Crystal record: Cs3Li2I5 (Imm2)

Cs3Li2I5 was derived from Cs3Li2Br5 (Imm2) by replacing Br by I.

Method
Structure relaxed by r2SCAN in our DFT code. Also run on that structure: the hybrid HSE06 (Quantum ESPRESSO). Relaxed separately: PBEsol (our DFT code) and the machine-learned potential PET-OMAD-S.

Computing times, on virtual CPUs of a shared AMD EPYC server
Method | k-points | One run
r2SCAN (our DFT code) | 6×6×6 | 1.8 min on 2 CPUs
PBEsol (our DFT code) | 6×6×6 | 1.8 min on 1 CPU
LAK (VASP) | 6×6×6 | not given
MS-PBEl (VASP) | 6×6×6 | not given
r2SCANh+SOC (our DFT code) | 3×3×3 | 2.6 min on 8 CPUs
HSE06 (Quantum ESPRESSO) | 3×3×3 | not given
PET-OMAD-S | n/a | under 1 s on 1 CPU
One run is the wall time to compute the 10-atom cell from scratch, at fixed geometry with those k-points, plus any analysis of its bands, orbitals and charges, which differs between methods.

Spin-orbit coupling is left out of the properties listed below, though the crystal holds I. The formation energy's elemental references include the I2 molecule.

Structure
The crystal is orthorhombic, Imm2 (No. 44), with a = 4.706 Å, b = 27.364 Å, c = 6.638 Å. Its sites are Li 4d (0, 0.2837, 0.466); I 2b (0, 1/2, 0.012), 4d (0, 0.2680, 0.050), 4d (0, 0.3836, 0.516); Cs 2a (0, 0, 0.010), 4d (0, 0.1190, 0.507). Cs has 8 I at 3.90 to 4.11 Å; Li has 4 I at 2.75 to 2.80 Å.

Properties
Band gap (eV): r2SCAN gives 4.39, HSE06 gives 4.79, PBEsol gives 3.70
Formation energy (eV/atom): r2SCAN gives −1.747, PBEsol gives −1.578, PET-OMAD-S gives −1.539
Volume per atom (Å³): r2SCAN gives 42.74, PBEsol gives 39.92, PET-OMAD-S gives 39.79
Mean static permittivity: r2SCAN gives 7.1, PBEsol gives 7.8
Bulk modulus (GPa): PBEsol gives 13, PET-OMAD-S gives 12
Harmonic-mean electron mass (m_e): r2SCAN gives 0.315, PBEsol gives 0.290
Harmonic-mean hole mass (m_e): r2SCAN gives 1.01, PBEsol gives 0.90

In r2SCAN the gap is direct; the valence edge is mainly I p; the conduction edge is mainly Cs s and I s. MS-PBEl in the program VASP disagrees on the volume per atom, giving 46.81 Å³.

Stability
At 0 K, r2SCAN finds no imaginary vibration at the zone centre.